Computed properties of Hf2RhNi3Al2 (P3m1)

Hf2RhNi3Al2 was built from Hf2PdNi3Al2 (P3m1) by replacing Pd by Rh.

Method
We optimised the atoms and lattice with plane-wave r2SCAN in VASP, keeping the symmetry. For comparison we relaxed it with the machine-learned potential MACE-MPA-0.

Computing times, on virtual CPUs of a shared Intel Xeon server
Method | k-points | One run
r2SCAN (VASP) | 11×11×5 | not given
r2SCAN (GPAW) | 11×11×5 | 3.9 min on 8 CPUs
MACE-MPA-0 | n/a | under 1 s on 1 CPU
One run is the wall time to compute the 8-atom cell from scratch, at fixed geometry with those k-points, plus any analysis of its bands, orbitals and charges, which differs between methods.

The properties listed below are for a state with no moment on Ni. The density of states is a broadened average over interpolated bands, and can be 20% or more from the value at the Fermi level itself.

Structure
{"space_group": "P3m1 (No. 156)", "abc_angstrom": [4.073, 4.073, 8.175], "angles": [90, 90, 120], "sites": [["Al", "1c", 0.6667, 0.3333, 0.2414], ["Al", "1c", 0.6667, 0.3333, 0.732], ["Ni", "1a", 0, 0, 0.3236], ["Ni", "1a", 0, 0, 0.6442], ["Ni", "1b", 0.3333, 0.6667, 0.162], ["Rh", "1b", 0.3333, 0.6667, 0.8297], ["Hf", "1a", 0, 0, 0.9945], ["Hf", "1b", 0.3333, 0.6667, 0.4837]]}

Properties
Property | r2SCAN | MACE-MPA-0
Formation energy (eV/atom) | −0.731 | −0.706
Volume per atom (Å³) | 14.68 | 15.01
Bulk modulus (GPa) | n/a | 162
Density of states at E_F (states/eV per atom) | 0.58 | n/a

It has no band gap in r2SCAN.

Stability
At 0 K, MACE-MPA-0 finds no imaginary vibration in a supercell of 32 atoms.